Relaxed structures: CaZn

In CaZn, every Zn atom was replaced by Ge, Ag or Hg. Each began in the structure of CaZn, and the atoms and the lattice relaxed within its symmetry.

CaZn (Cmcm), relaxed in r2SCAN+SOC:
{"group": "Cmcm", "cell": {"a": 4.2, "b": 11.185, "c": 4.447}, "sites": [["Ca", "4c", 0, 0.1452, 0.75], ["Zn", "4c", 0, 0.4402, 0.75]]}

CaZn (Cmcm), relaxed in HSE06 (doubtful: the k-mesh, or the interpolation on it, may be too coarse):
{"group": "Cmcm", "cell": {"a": 4.114, "b": 11.623, "c": 4.545}, "sites": [["Ca", "4c", 0, 0.1468, 0.75], ["Zn", "4c", 0, 0.4385, 0.75]]}

CaGe (Cmcm), relaxed in r2SCAN:
{"group": "Cmcm", "cell": {"a": 4.558, "b": 10.762, "c": 4.017}, "sites": [["Ca", "4c", 0, 0.1359, 0.25], ["Ge", "4c", 0, 0.4245, 0.25]]}

CaAg (Cmcm), relaxed in HSE06 (doubtful: the k-mesh, or the interpolation on it, may be too coarse):
{"group": "Cmcm", "cell": {"a": 4.262, "b": 11.478, "c": 4.58}, "sites": [["Ag", "4c", 0, 0.4265, 0.75], ["Ca", "4c", 0, 0.1416, 0.75]]}

CaHg (Cmcm), relaxed in r2SCAN (doubtful: the k-mesh, or the interpolation on it, may be too coarse):
{"group": "Cmcm", "cell": {"a": 3.955, "b": 11.835, "c": 4.814}, "sites": [["Ca", "4c", 0, 0.1451, 0.75], ["Hg", "4c", 0, 0.419, 0.75]]}

CaHg (Cmcm), relaxed in PBEsol:
{"group": "Cmcm", "cell": {"a": 3.876, "b": 11.698, "c": 4.813}, "sites": [["Ca", "4c", 0, 0.1455, 0.75], ["Hg", "4c", 0, 0.4199, 0.75]]}

CaHg (Cmcm), relaxed in r2SCAN+SOC:
{"group": "Cmcm", "cell": {"a": 3.893, "b": 11.666, "c": 4.855}, "sites": [["Ca", "4c", 0, 0.1428, 0.75], ["Hg", "4c", 0, 0.4183, 0.75]]}

CaHg (Cmcm), relaxed in HSE06 (doubtful: the k-mesh, or the interpolation on it, may be too coarse):
{"group": "Cmcm", "cell": {"a": 4.091, "b": 11.928, "c": 4.793}, "sites": [["Ca", "4c", 0, 0.1457, 0.75], ["Hg", "4c", 0, 0.4208, 0.75]]}

CaHg (Cmcm), held on the lattice of CaZn, relaxed in r2SCAN:
{"group": "Cmcm", "cell": {"a": 4.201, "b": 11.185, "c": 4.448}, "sites": [["Ca", "4c", 0, 0.1432, 0.75], ["Hg", "4c", 0, 0.4152, 0.75]]}

CaHg (Cmcm), held on the lattice of CaZn, relaxed in PBEsol:
{"group": "Cmcm", "cell": {"a": 4.122, "b": 11.111, "c": 4.407}, "sites": [["Ca", "4c", 0, 0.1441, 0.75], ["Hg", "4c", 0, 0.4156, 0.75]]}

CaHg (Cmcm), held on the lattice of CaZn, relaxed in HSE06 (doubtful: the k-mesh, or the interpolation on it, may be too coarse):
{"group": "Cmcm", "cell": {"a": 4.115, "b": 11.622, "c": 4.545}, "sites": [["Ca", "4c", 0, 0.1465, 0.75], ["Hg", "4c", 0, 0.4187, 0.75]]}
